Relaxed structures: MgCu2SiSe4

A uniaxial stress strained MgCu2SiSe4 along [010]. Positive strain is tensile. The atoms and the rest of the lattice relaxed, so that the only stress is the imposed one.

MgCu2SiSe4 (Pmn21), relaxed in r2SCAN+D3(BJ)-ATM (our DFT code):
{"group": "Pmn2_1", "cell": {"a": 7.921, "b": 6.748, "c": 6.488}, "sites": [["Cu", "4b", 0.2473, 0.8227, 0.9998], ["Mg", "2a", 0, 0.6542, 0.5114], ["Se", "2a", 0, 0.3033, 0.6557], ["Se", "2a", 0, 0.6472, 0.1137], ["Se", "4b", 0.2319, 0.1587, 0.1323], ["Si", "2a", 0, 0.3236, 0.0087]]}

MgCu2SiSe4 (Pmn21), relaxed in LDA (CP2K):
{"group": "Pmn2_1", "cell": {"a": 7.881, "b": 6.694, "c": 6.451}, "sites": [["Cu", "4b", 0.2475, 0.8228, 0.0001], ["Mg", "2a", 0, 0.6518, 0.5108], ["Se", "2a", 0, 0.2971, 0.6541], ["Se", "2a", 0, 0.6514, 0.1098], ["Se", "4b", 0.2317, 0.1557, 0.1349], ["Si", "2a", 0, 0.3238, 0.0091]]}

MgCu2SiSe4 (Pmn21), -2.4% uniaxial strain along [010], relaxed in r2SCAN (our DFT code):
{"group": "Pmn2_1", "cell": {"a": 8.039, "b": 6.619, "c": 6.542}, "sites": [["Cu", "4b", 0.2496, 0.8225, 0.9996], ["Mg", "2a", 0, 0.6553, 0.5082], ["Se", "2a", 0, 0.2998, 0.6578], ["Se", "2a", 0, 0.6553, 0.1123], ["Se", "4b", 0.2306, 0.1635, 0.1338], ["Si", "2a", 0, 0.326, 0.0086]]}

MgCu2SiSe4 (Pmn21), -2.4% uniaxial strain along [010], relaxed in PBEsol (our DFT code):
{"group": "Pmn2_1", "cell": {"a": 8.019, "b": 6.561, "c": 6.504}, "sites": [["Cu", "4b", 0.2495, 0.8218, 0.9996], ["Mg", "2a", 0, 0.6537, 0.5082], ["Se", "2a", 0, 0.2941, 0.6559], ["Se", "2a", 0, 0.6595, 0.1102], ["Se", "4b", 0.2312, 0.1614, 0.1357], ["Si", "2a", 0, 0.3258, 0.009]]}

MgCu2SiSe4 (Pmn21), -2.4% uniaxial strain along [010], relaxed in r2SCAN+D3(BJ)-ATM (our DFT code):
{"group": "Pmn2_1", "cell": {"a": 8.005, "b": 6.586, "c": 6.516}, "sites": [["Cu", "4b", 0.2496, 0.8222, 0.9993], ["Mg", "2a", 0, 0.6555, 0.5084], ["Se", "2a", 0, 0.2995, 0.6577], ["Se", "2a", 0, 0.656, 0.1128], ["Se", "4b", 0.231, 0.1633, 0.1339], ["Si", "2a", 0, 0.3262, 0.0087]]}

MgCu2SiSe4 (Pmn21), -1.2% uniaxial strain along [010], relaxed in r2SCAN (our DFT code):
{"group": "Pmn2_1", "cell": {"a": 7.997, "b": 6.7, "c": 6.528}, "sites": [["Cu", "4b", 0.2485, 0.8228, 0.9999], ["Mg", "2a", 0, 0.6547, 0.5097], ["Se", "2a", 0, 0.3017, 0.6569], ["Se", "2a", 0, 0.6509, 0.1127], ["Se", "4b", 0.231, 0.1612, 0.1331], ["Si", "2a", 0, 0.3248, 0.0086]]}

MgCu2SiSe4 (Pmn21), -1.2% uniaxial strain along [010], relaxed in PBEsol (our DFT code):
{"group": "Pmn2_1", "cell": {"a": 7.976, "b": 6.641, "c": 6.489}, "sites": [["Cu", "4b", 0.2484, 0.8218, 0.9998], ["Mg", "2a", 0, 0.6536, 0.5101], ["Se", "2a", 0, 0.2964, 0.6547], ["Se", "2a", 0, 0.6549, 0.1107], ["Se", "4b", 0.2316, 0.1586, 0.1348], ["Si", "2a", 0, 0.3244, 0.009]]}

MgCu2SiSe4 (Pmn21), -1.2% uniaxial strain along [010], relaxed in r2SCAN+D3(BJ)-ATM (our DFT code):
{"group": "Pmn2_1", "cell": {"a": 7.962, "b": 6.667, "c": 6.503}, "sites": [["Cu", "4b", 0.2485, 0.8224, 0.9996], ["Mg", "2a", 0, 0.6549, 0.5098], ["Se", "2a", 0, 0.3015, 0.6567], ["Se", "2a", 0, 0.6516, 0.1133], ["Se", "4b", 0.2314, 0.1609, 0.1331], ["Si", "2a", 0, 0.3249, 0.0087]]}

MgCu2SiSe4 (Pmn21), -1.2% uniaxial strain along [010], relaxed in LDA (CP2K):
{"group": "Pmn2_1", "cell": {"a": 7.921, "b": 6.612, "c": 6.47}, "sites": [["Cu", "4b", 0.2487, 0.823, 0.0002], ["Mg", "2a", 0, 0.6512, 0.5075], ["Se", "2a", 0, 0.2949, 0.6556], ["Se", "2a", 0, 0.6558, 0.1089], ["Se", "4b", 0.2316, 0.1585, 0.136], ["Si", "2a", 0, 0.3249, 0.0093]]}

MgCu2SiSe4 (Pmn21), +1.2% uniaxial strain along [010], relaxed in r2SCAN (our DFT code):
{"group": "Pmn2_1", "cell": {"a": 7.916, "b": 6.863, "c": 6.499}, "sites": [["Cu", "4b", 0.2464, 0.8233, 0.0004], ["Mg", "2a", 0, 0.6532, 0.5125], ["Se", "2a", 0, 0.3049, 0.6552], ["Se", "2a", 0, 0.6427, 0.1135], ["Se", "4b", 0.232, 0.1573, 0.1315], ["Si", "2a", 0, 0.3225, 0.0088]]}

MgCu2SiSe4 (Pmn21), +1.2% uniaxial strain along [010], relaxed in PBEsol (our DFT code):
{"group": "Pmn2_1", "cell": {"a": 7.894, "b": 6.803, "c": 6.456}, "sites": [["Cu", "4b", 0.2462, 0.8222, 0.0003], ["Mg", "2a", 0, 0.6529, 0.5134], ["Se", "2a", 0, 0.3003, 0.6525], ["Se", "2a", 0, 0.6465, 0.1116], ["Se", "4b", 0.2324, 0.154, 0.1332], ["Si", "2a", 0, 0.3219, 0.0092]]}

MgCu2SiSe4 (Pmn21), +1.2% uniaxial strain along [010], relaxed in r2SCAN+D3(BJ)-ATM (our DFT code):
{"group": "Pmn2_1", "cell": {"a": 7.88, "b": 6.829, "c": 6.472}, "sites": [["Cu", "4b", 0.2462, 0.823, 0.0001], ["Mg", "2a", 0, 0.6534, 0.5129], ["Se", "2a", 0, 0.3049, 0.6548], ["Se", "2a", 0, 0.6431, 0.1141], ["Se", "4b", 0.2324, 0.1567, 0.1315], ["Si", "2a", 0, 0.3224, 0.0088]]}

MgCu2SiSe4 (Pmn21), +1.2% uniaxial strain along [010], relaxed in LDA (CP2K):
{"group": "Pmn2_1", "cell": {"a": 7.844, "b": 6.773, "c": 6.435}, "sites": [["Cu", "4b", 0.2468, 0.8226, 0.0007], ["Mg", "2a", 0, 0.6545, 0.5118], ["Se", "2a", 0, 0.301, 0.6527], ["Se", "2a", 0, 0.6473, 0.1099], ["Se", "4b", 0.2317, 0.1531, 0.1344], ["Si", "2a", 0, 0.3226, 0.009]]}

MgCu2SiSe4 (Pmn21), +2.4% uniaxial strain along [010], relaxed in r2SCAN (our DFT code):
{"group": "Pmn2_1", "cell": {"a": 7.877, "b": 6.945, "c": 6.483}, "sites": [["Cu", "4b", 0.2455, 0.8236, 0.0007], ["Mg", "2a", 0, 0.6523, 0.514], ["Se", "2a", 0, 0.3064, 0.6543], ["Se", "2a", 0, 0.6388, 0.1139], ["Se", "4b", 0.2326, 0.1556, 0.1307], ["Si", "2a", 0, 0.3214, 0.009]]}

MgCu2SiSe4 (Pmn21), +2.4% uniaxial strain along [010], relaxed in PBEsol (our DFT code):
{"group": "Pmn2_1", "cell": {"a": 7.853, "b": 6.883, "c": 6.439}, "sites": [["Cu", "4b", 0.2451, 0.8221, 0.0004], ["Mg", "2a", 0, 0.6522, 0.5153], ["Se", "2a", 0, 0.3019, 0.6516], ["Se", "2a", 0, 0.6423, 0.1121], ["Se", "4b", 0.2329, 0.1519, 0.1323], ["Si", "2a", 0, 0.3205, 0.0093]]}

MgCu2SiSe4 (Pmn21), +2.4% uniaxial strain along [010], relaxed in r2SCAN+D3(BJ)-ATM (our DFT code):
{"group": "Pmn2_1", "cell": {"a": 7.84, "b": 6.91, "c": 6.456}, "sites": [["Cu", "4b", 0.2451, 0.8233, 0.0004], ["Mg", "2a", 0, 0.6526, 0.5144], ["Se", "2a", 0, 0.3063, 0.6539], ["Se", "2a", 0, 0.639, 0.1145], ["Se", "4b", 0.2329, 0.1549, 0.1307], ["Si", "2a", 0, 0.3212, 0.009]]}

MgCu2SiSe4 (Pmn21), +2.4% uniaxial strain along [010], relaxed in LDA (CP2K):
{"group": "Pmn2_1", "cell": {"a": 7.799, "b": 6.853, "c": 6.423}, "sites": [["Cu", "4b", 0.2457, 0.8241, 0.0012], ["Mg", "2a", 0, 0.6501, 0.5119], ["Se", "2a", 0, 0.3005, 0.6526], ["Se", "2a", 0, 0.6438, 0.1098], ["Se", "4b", 0.233, 0.1524, 0.1338], ["Si", "2a", 0, 0.3215, 0.0097]]}

MgCu2SiSe4 (Pmn21), +2.4% uniaxial strain along [010], other dimensions held, relaxed in r2SCAN (our DFT code):
{"group": "Pmn2_1", "cell": {"a": 7.955, "b": 6.945, "c": 6.514}, "sites": [["Cu", "4b", 0.2463, 0.8236, 0.0012], ["Mg", "2a", 0, 0.6528, 0.5133], ["Se", "2a", 0, 0.3057, 0.6548], ["Se", "2a", 0, 0.6405, 0.1129], ["Se", "4b", 0.2316, 0.1572, 0.1308], ["Si", "2a", 0, 0.3221, 0.0089]]}

MgCu2SiSe4 (Pmn21), +2.4% uniaxial strain along [010], other dimensions held, relaxed in PBEsol (our DFT code):
{"group": "Pmn2_1", "cell": {"a": 7.935, "b": 6.883, "c": 6.473}, "sites": [["Cu", "4b", 0.2461, 0.8227, 0.0012], ["Mg", "2a", 0, 0.6529, 0.514], ["Se", "2a", 0, 0.3013, 0.6519], ["Se", "2a", 0, 0.6445, 0.1106], ["Se", "4b", 0.2319, 0.1538, 0.1328], ["Si", "2a", 0, 0.3214, 0.0091]]}

MgCu2SiSe4 (Pmn21), +2.4% uniaxial strain along [010], other dimensions held, relaxed in r2SCAN+D3(BJ)-ATM (our DFT code):
{"group": "Pmn2_1", "cell": {"a": 7.921, "b": 6.91, "c": 6.488}, "sites": [["Cu", "4b", 0.246, 0.8234, 0.0009], ["Mg", "2a", 0, 0.6532, 0.5136], ["Se", "2a", 0, 0.3057, 0.6543], ["Se", "2a", 0, 0.641, 0.1134], ["Se", "4b", 0.232, 0.1567, 0.1309], ["Si", "2a", 0, 0.322, 0.0088]]}

MgCu2SiSe4 (Pmn21), +2.4% uniaxial strain along [010], other dimensions held, relaxed in LDA (CP2K):
{"group": "Pmn2_1", "cell": {"a": 7.881, "b": 6.853, "c": 6.452}, "sites": [["Cu", "4b", 0.2464, 0.8242, 0.0017], ["Mg", "2a", 0, 0.6503, 0.5115], ["Se", "2a", 0, 0.2993, 0.6528], ["Se", "2a", 0, 0.6457, 0.1086], ["Se", "4b", 0.232, 0.1539, 0.134], ["Si", "2a", 0, 0.3221, 0.0095]]}
